Relaxed structures: Pt3PdSi4

One point defect at a time was put into Pt3PdSi4: Si vacancy (site 2 of 4); Pd vacancy; H interstitial. The perfect cell has 32 atoms. Its lattice was held, and the atoms relaxed.

A neutral Si vacancy (site 2 of 4) in Pt3PdSi4 (Pm), 32-atom cell, relaxed in PBEsol (VASP):
31
Lattice="-5.5696 0 5.953 5.579 0 5.9619 -5.5743 7.1333 -0.0044" pbc="T T T"
Pt -2.772 5.322 1.796
Pt -2.752 1.783 1.89
Si 0.993 0.008 2.525
Si -4.538 3.54 2.459
Si -0.981 1.783 3.526
Si -6.599 5.347 3.468
Si -1.025 5.353 3.473
Pt -2.723 7.127 4.086
Pt -2.797 3.6 4.159
Pt -8.372 7.1 4.154
Pd -5.571 3.572 4.816
Pd 0.02 3.596 4.809
Pd -5.554 7.104 4.805
Si -3.78 1.783 5.469
Si -3.773 5.416 5.453
Si -1.765 0.005 6.444
Si 3.685 0.096 6.385
Si -7.464 3.47 6.376
Si -1.765 3.561 6.444
Pt -5.585 1.783 7.091
Pt 0.018 5.333 7.112
Pt -5.556 5.367 7.108
Pt 0.01 1.783 7.162
Pt -2.815 1.783 7.778
Pt -2.767 5.378 7.754
Si 1.041 0.027 8.421
Si -4.577 3.559 8.479
Si -1.032 1.783 9.424
Pt -2.718 3.573 10.044
Pd -5.566 7.128 10.773
Si -3.768 5.284 11.41

A neutral H interstitial in Pt3PdSi4 (Pm), 32-atom cell, relaxed in PBEsol (VASP):
33
Lattice="-5.5696 0 5.953 5.579 0 5.9619 -5.5743 7.1333 -0.0044" pbc="T T T"
H -0.011 0 0.698
Pt -2.733 1.79 1.832
Pt -2.742 5.36 1.829
Si 1.058 0 2.537
Si -4.524 3.535 2.491
Si -0.949 5.339 3.448
Si -0.956 1.779 3.466
Si -6.53 5.355 3.462
Pt -2.752 0 4.133
Pt 2.851 0 4.132
Pt -2.719 3.574 4.118
Pd 0.056 0 4.812
Pd -5.507 3.573 4.801
Pd 0.067 3.56 4.805
Si -3.728 5.33 5.449
Si -3.691 1.807 5.455
Si 1.846 1.803 5.454
Si -9.265 5.326 5.451
Si -1.742 0 6.437
Si 3.669 0 6.413
Si -7.306 3.575 6.436
Si -1.732 3.558 6.44
Pt -5.498 1.849 7.087
Pt 0.053 1.772 7.07
Pt 0.076 5.284 7.092
Pt -5.521 5.362 7.066
Pt -2.737 1.774 7.786
Pt -2.728 5.343 7.789
Si 1.039 0 8.445
Si -4.519 3.598 8.449
Si -0.944 1.795 9.406
Pt -2.714 3.56 10.076
Pd 0.033 0 10.764
